Relaxed structures: CoAl

Films of CoAl with (110) faces were cut to different thicknesses. Each has the bulk's composition, and bare surfaces. The in-plane lattice was held at the bulk's, and all atoms relaxed.

The (110) surface of CoAl (Pm-3m), 3.9 Å film, relaxed in LDA (Quantum ESPRESSO):
4
Lattice="2.7939 0 0 0 3.9512 0 0 0 14.9743" pbc="T T F"
Al 0 1.976 6.342
Co 1.397 0 6.647
Co 1.397 1.976 8.327
Al 0 0 8.632
